Relaxed structures: CaLaRu2Sn2

Biaxial strain was applied to CaLaRu2Sn2 in the (001) plane. Positive strain is tensile. The atoms and the rest of the lattice relaxed, so that the only stress is the imposed one.

CaLaRu2Sn2 (P4mm), relaxed in mBEEF (VASP):
{"group": "P4mm", "cell": {"a": 4.575, "c": 6.982}, "sites": [["Ca", "1a", 0, 0, 0.002], ["La", "1b", 0.5, 0.5, 0.4073], ["Ru", "2c", 0, 0.5, 0.6993], ["Sn", "1a", 0, 0, 0.5054], ["Sn", "1b", 0.5, 0.5, 0.8959]]}

CaLaRu2Sn2 (P4mm), relaxed in HSE06 (our DFT code):
{"group": "P4mm", "cell": {"a": 4.586, "c": 6.952}, "sites": [["Ca", "1a", 0, 0, 0.9984], ["La", "1b", 0.5, 0.5, 0.4046], ["Ru", "2c", 0, 0.5, 0.7019], ["Sn", "1a", 0, 0, 0.5055], ["Sn", "1b", 0.5, 0.5, 0.8969]]}

CaLaRu2Sn2 (P4mm), relaxed in HSE12s (our DFT code):
{"group": "P4mm", "cell": {"a": 4.586, "c": 6.943}, "sites": [["Ca", "1a", 0, 0, 0.9979], ["La", "1b", 0.5, 0.5, 0.4042], ["Ru", "2c", 0, 0.5, 0.7021], ["Sn", "1a", 0, 0, 0.5076], ["Sn", "1b", 0.5, 0.5, 0.8953]]}

CaLaRu2Sn2 (P4mm), relaxed in rev-vdW-DF2 (CP2K):
{"group": "P4mm", "cell": {"a": 4.634, "c": 6.947}, "sites": [["Ca", "1a", 0, 0, 0.9961], ["La", "1b", 0.5, 0.5, 0.4066], ["Ru", "2c", 0, 0.5, 0.7014], ["Sn", "1a", 0, 0, 0.4946], ["Sn", "1b", 0.5, 0.5, 0.9091]]}

CaLaRu2Sn2 (P4mm), +1.5% biaxial strain in the (001) plane, relaxed in r2SCAN (our DFT code):
{"group": "P4mm", "cell": {"a": 4.661, "c": 6.913}, "sites": [["Ca", "1a", 0, 0, 0.995], ["La", "1b", 0.5, 0.5, 0.4068], ["Ru", "2c", 0, 0.5, 0.7017], ["Sn", "1a", 0, 0, 0.5033], ["Sn", "1b", 0.5, 0.5, 0.9006]]}

CaLaRu2Sn2 (P4mm), +1.5% biaxial strain in the (001) plane, relaxed in PBEsol (our DFT code):
{"group": "P4mm", "cell": {"a": 4.609, "c": 6.847}, "sites": [["Ca", "1a", 0, 0, 0.9972], ["La", "1b", 0.5, 0.5, 0.4068], ["Ru", "2c", 0, 0.5, 0.7011], ["Sn", "1a", 0, 0, 0.4995], ["Sn", "1b", 0.5, 0.5, 0.9036]]}

CaLaRu2Sn2 (P4mm), +1.5% biaxial strain in the (001) plane, relaxed in r2SCAN+SOC (our DFT code):
{"group": "P4mm", "cell": {"a": 4.66, "c": 6.912}, "sites": [["Ca", "1a", 0, 0, 0.9952], ["La", "1b", 0.5, 0.5, 0.4068], ["Ru", "2c", 0, 0.5, 0.7017], ["Sn", "1a", 0, 0, 0.5031], ["Sn", "1b", 0.5, 0.5, 0.9006]]}

CaLaRu2Sn2 (P4mm), +1.5% biaxial strain in the (001) plane, relaxed in mBEEF (VASP):
{"group": "P4mm", "cell": {"a": 4.642, "c": 6.921}, "sites": [["Ca", "1a", 0, 0, 0.9987], ["La", "1b", 0.5, 0.5, 0.4085], ["Ru", "2c", 0, 0.5, 0.6998], ["Sn", "1a", 0, 0, 0.5062], ["Sn", "1b", 0.5, 0.5, 0.8962]]}

CaLaRu2Sn2 (P4mm), +1.5% biaxial strain in the (001) plane, relaxed in HSE06 (our DFT code):
{"group": "P4mm", "cell": {"a": 4.654, "c": 6.889}, "sites": [["Ca", "1a", 0, 0, 0.997], ["La", "1b", 0.5, 0.5, 0.4055], ["Ru", "2c", 0, 0.5, 0.7021], ["Sn", "1a", 0, 0, 0.5063], ["Sn", "1b", 0.5, 0.5, 0.8961]]}

CaLaRu2Sn2 (P4mm), +1.5% biaxial strain in the (001) plane, relaxed in HSE12s (our DFT code):
{"group": "P4mm", "cell": {"a": 4.654, "c": 6.882}, "sites": [["Ca", "1a", 0, 0, 0.9967], ["La", "1b", 0.5, 0.5, 0.405], ["Ru", "2c", 0, 0.5, 0.7024], ["Sn", "1a", 0, 0, 0.5083], ["Sn", "1b", 0.5, 0.5, 0.8945]]}

CaLaRu2Sn2 (P4mm), +1.5% biaxial strain in the (001) plane, relaxed in rev-vdW-DF2 (CP2K):
{"group": "P4mm", "cell": {"a": 4.703, "c": 6.886}, "sites": [["Ca", "1a", 0, 0, 0.994], ["La", "1b", 0.5, 0.5, 0.4084], ["Ru", "2c", 0, 0.5, 0.7017], ["Sn", "1a", 0, 0, 0.4951], ["Sn", "1b", 0.5, 0.5, 0.9083]]}

CaLaRu2Sn2 (P4mm), +3% biaxial strain in the (001) plane, relaxed in r2SCAN (our DFT code):
{"group": "P4mm", "cell": {"a": 4.729, "c": 6.855}, "sites": [["Ca", "1a", 0, 0, 0.9939], ["La", "1b", 0.5, 0.5, 0.4078], ["Ru", "2c", 0, 0.5, 0.7019], ["Sn", "1a", 0, 0, 0.5039], ["Sn", "1b", 0.5, 0.5, 0.8999]]}

CaLaRu2Sn2 (P4mm), +3% biaxial strain in the (001) plane, relaxed in PBEsol (our DFT code):
{"group": "P4mm", "cell": {"a": 4.677, "c": 6.788}, "sites": [["Ca", "1a", 0, 0, 0.9957], ["La", "1b", 0.5, 0.5, 0.4079], ["Ru", "2c", 0, 0.5, 0.7012], ["Sn", "1a", 0, 0, 0.5004], ["Sn", "1b", 0.5, 0.5, 0.9027]]}

CaLaRu2Sn2 (P4mm), +3% biaxial strain in the (001) plane, relaxed in r2SCAN+SOC (our DFT code):
{"group": "P4mm", "cell": {"a": 4.729, "c": 6.854}, "sites": [["Ca", "1a", 0, 0, 0.994], ["La", "1b", 0.5, 0.5, 0.4078], ["Ru", "2c", 0, 0.5, 0.7019], ["Sn", "1a", 0, 0, 0.5036], ["Sn", "1b", 0.5, 0.5, 0.8999]]}

CaLaRu2Sn2 (P4mm), +3% biaxial strain in the (001) plane, relaxed in mBEEF (VASP):
{"group": "P4mm", "cell": {"a": 4.71, "c": 6.866}, "sites": [["Ca", "1a", 0, 0, 0.9978], ["La", "1b", 0.5, 0.5, 0.4094], ["Ru", "2c", 0, 0.5, 0.6998], ["Sn", "1a", 0, 0, 0.5064], ["Sn", "1b", 0.5, 0.5, 0.8959]]}

CaLaRu2Sn2 (P4mm), +3% biaxial strain in the (001) plane, relaxed in HSE06 (our DFT code):
{"group": "P4mm", "cell": {"a": 4.723, "c": 6.834}, "sites": [["Ca", "1a", 0, 0, 0.996], ["La", "1b", 0.5, 0.5, 0.4062], ["Ru", "2c", 0, 0.5, 0.7023], ["Sn", "1a", 0, 0, 0.5071], ["Sn", "1b", 0.5, 0.5, 0.8953]]}

CaLaRu2Sn2 (P4mm), +3% biaxial strain in the (001) plane, relaxed in HSE12s (our DFT code):
{"group": "P4mm", "cell": {"a": 4.723, "c": 6.827}, "sites": [["Ca", "1a", 0, 0, 0.9958], ["La", "1b", 0.5, 0.5, 0.4056], ["Ru", "2c", 0, 0.5, 0.7025], ["Sn", "1a", 0, 0, 0.5091], ["Sn", "1b", 0.5, 0.5, 0.8937]]}

CaLaRu2Sn2 (P4mm), +3% biaxial strain in the (001) plane, relaxed in rev-vdW-DF2 (CP2K):
{"group": "P4mm", "cell": {"a": 4.773, "c": 6.832}, "sites": [["Ca", "1a", 0, 0, 0.9925], ["La", "1b", 0.5, 0.5, 0.4099], ["Ru", "2c", 0, 0.5, 0.7018], ["Sn", "1a", 0, 0, 0.4956], ["Sn", "1b", 0.5, 0.5, 0.9077]]}

CaLaRu2Sn2 (P4mm), +4.5% biaxial strain in the (001) plane, relaxed in r2SCAN (our DFT code):
{"group": "P4mm", "cell": {"a": 4.798, "c": 6.801}, "sites": [["Ca", "1a", 0, 0, 0.993], ["La", "1b", 0.5, 0.5, 0.4085], ["Ru", "2c", 0, 0.5, 0.702], ["Sn", "1a", 0, 0, 0.5044], ["Sn", "1b", 0.5, 0.5, 0.8993]]}

CaLaRu2Sn2 (P4mm), +4.5% biaxial strain in the (001) plane, relaxed in PBEsol (our DFT code):
{"group": "P4mm", "cell": {"a": 4.745, "c": 6.735}, "sites": [["Ca", "1a", 0, 0, 0.9945], ["La", "1b", 0.5, 0.5, 0.4089], ["Ru", "2c", 0, 0.5, 0.7013], ["Sn", "1a", 0, 0, 0.5012], ["Sn", "1b", 0.5, 0.5, 0.902]]}

CaLaRu2Sn2 (P4mm), +4.5% biaxial strain in the (001) plane, relaxed in LDA (VASP):
{"group": "P4mm", "cell": {"a": 4.71, "c": 6.669}, "sites": [["Ca", "1a", 0, 0, 0.993], ["La", "1b", 0.5, 0.5, 0.4087], ["Ru", "2c", 0, 0.5, 0.702], ["Sn", "1a", 0, 0, 0.5001], ["Sn", "1b", 0.5, 0.5, 0.9034]]}

CaLaRu2Sn2 (P4mm), +4.5% biaxial strain in the (001) plane, relaxed in r2SCAN+SOC (our DFT code):
{"group": "P4mm", "cell": {"a": 4.798, "c": 6.8}, "sites": [["Ca", "1a", 0, 0, 0.9932], ["La", "1b", 0.5, 0.5, 0.4086], ["Ru", "2c", 0, 0.5, 0.702], ["Sn", "1a", 0, 0, 0.5042], ["Sn", "1b", 0.5, 0.5, 0.8993]]}

CaLaRu2Sn2 (P4mm), +4.5% biaxial strain in the (001) plane, relaxed in mBEEF (VASP):
{"group": "P4mm", "cell": {"a": 4.779, "c": 6.81}, "sites": [["Ca", "1a", 0, 0, 0.9977], ["La", "1b", 0.5, 0.5, 0.4098], ["Ru", "2c", 0, 0.5, 0.6998], ["Sn", "1a", 0, 0, 0.5065], ["Sn", "1b", 0.5, 0.5, 0.8957]]}

CaLaRu2Sn2 (P4mm), +4.5% biaxial strain in the (001) plane, relaxed in HSE06 (our DFT code):
{"group": "P4mm", "cell": {"a": 4.792, "c": 6.785}, "sites": [["Ca", "1a", 0, 0, 0.9953], ["La", "1b", 0.5, 0.5, 0.4066], ["Ru", "2c", 0, 0.5, 0.7024], ["Sn", "1a", 0, 0, 0.5079], ["Sn", "1b", 0.5, 0.5, 0.8946]]}

CaLaRu2Sn2 (P4mm), +4.5% biaxial strain in the (001) plane, relaxed in HSE12s (our DFT code):
{"group": "P4mm", "cell": {"a": 4.792, "c": 6.778}, "sites": [["Ca", "1a", 0, 0, 0.9952], ["La", "1b", 0.5, 0.5, 0.406], ["Ru", "2c", 0, 0.5, 0.7026], ["Sn", "1a", 0, 0, 0.5099], ["Sn", "1b", 0.5, 0.5, 0.893]]}

CaLaRu2Sn2 (P4mm), +4.5% biaxial strain in the (001) plane, relaxed in rev-vdW-DF2 (CP2K):
{"group": "P4mm", "cell": {"a": 4.842, "c": 6.783}, "sites": [["Ca", "1a", 0, 0, 0.9913], ["La", "1b", 0.5, 0.5, 0.4112], ["Ru", "2c", 0, 0.5, 0.7017], ["Sn", "1a", 0, 0, 0.496], ["Sn", "1b", 0.5, 0.5, 0.9072]]}

CaLaRu2Sn2 (P4mm), +4.5% biaxial strain in the (001) plane, other dimensions held, relaxed in r2SCAN (our DFT code):
{"group": "P4mm", "cell": {"a": 4.798, "c": 6.978}, "sites": [["Ca", "1a", 0, 0, 0.9891], ["La", "1b", 0.5, 0.5, 0.4129], ["Ru", "2c", 0, 0.5, 0.7014], ["Sn", "1a", 0, 0, 0.5082], ["Sn", "1b", 0.5, 0.5, 0.8961]]}

CaLaRu2Sn2 (P4mm), +4.5% biaxial strain in the (001) plane, other dimensions held, relaxed in PBEsol (our DFT code):
{"group": "P4mm", "cell": {"a": 4.745, "c": 6.912}, "sites": [["Ca", "1a", 0, 0, 0.991], ["La", "1b", 0.5, 0.5, 0.413], ["Ru", "2c", 0, 0.5, 0.7007], ["Sn", "1a", 0, 0, 0.5051], ["Sn", "1b", 0.5, 0.5, 0.8986]]}

CaLaRu2Sn2 (P4mm), +4.5% biaxial strain in the (001) plane, other dimensions held, relaxed in r2SCAN+SOC (our DFT code):
{"group": "P4mm", "cell": {"a": 4.798, "c": 6.978}, "sites": [["Ca", "1a", 0, 0, 0.9892], ["La", "1b", 0.5, 0.5, 0.4129], ["Ru", "2c", 0, 0.5, 0.7015], ["Sn", "1a", 0, 0, 0.5081], ["Sn", "1b", 0.5, 0.5, 0.8961]]}

CaLaRu2Sn2 (P4mm), +4.5% biaxial strain in the (001) plane, other dimensions held, relaxed in mBEEF (VASP):
{"group": "P4mm", "cell": {"a": 4.779, "c": 6.98}, "sites": [["Ca", "1a", 0, 0, 0.9937], ["La", "1b", 0.5, 0.5, 0.4155], ["Ru", "2c", 0, 0.5, 0.6992], ["Sn", "1a", 0, 0, 0.5088], ["Sn", "1b", 0.5, 0.5, 0.8929]]}

CaLaRu2Sn2 (P4mm), +4.5% biaxial strain in the (001) plane, other dimensions held, relaxed in HSE06 (our DFT code):
{"group": "P4mm", "cell": {"a": 4.792, "c": 6.951}, "sites": [["Ca", "1a", 0, 0, 0.9917], ["La", "1b", 0.5, 0.5, 0.4111], ["Ru", "2c", 0, 0.5, 0.7018], ["Sn", "1a", 0, 0, 0.5113], ["Sn", "1b", 0.5, 0.5, 0.8916]]}

CaLaRu2Sn2 (P4mm), +4.5% biaxial strain in the (001) plane, other dimensions held, relaxed in HSE12s (our DFT code):
{"group": "P4mm", "cell": {"a": 4.792, "c": 6.943}, "sites": [["Ca", "1a", 0, 0, 0.9915], ["La", "1b", 0.5, 0.5, 0.4105], ["Ru", "2c", 0, 0.5, 0.7019], ["Sn", "1a", 0, 0, 0.5134], ["Sn", "1b", 0.5, 0.5, 0.89]]}

CaLaRu2Sn2 (P4mm), +4.5% biaxial strain in the (001) plane, other dimensions held, relaxed in rev-vdW-DF2 (CP2K):
{"group": "P4mm", "cell": {"a": 4.842, "c": 6.947}, "sites": [["Ca", "1a", 0, 0, 0.9884], ["La", "1b", 0.5, 0.5, 0.4145], ["Ru", "2c", 0, 0.5, 0.7011], ["Sn", "1a", 0, 0, 0.4996], ["Sn", "1b", 0.5, 0.5, 0.9045]]}
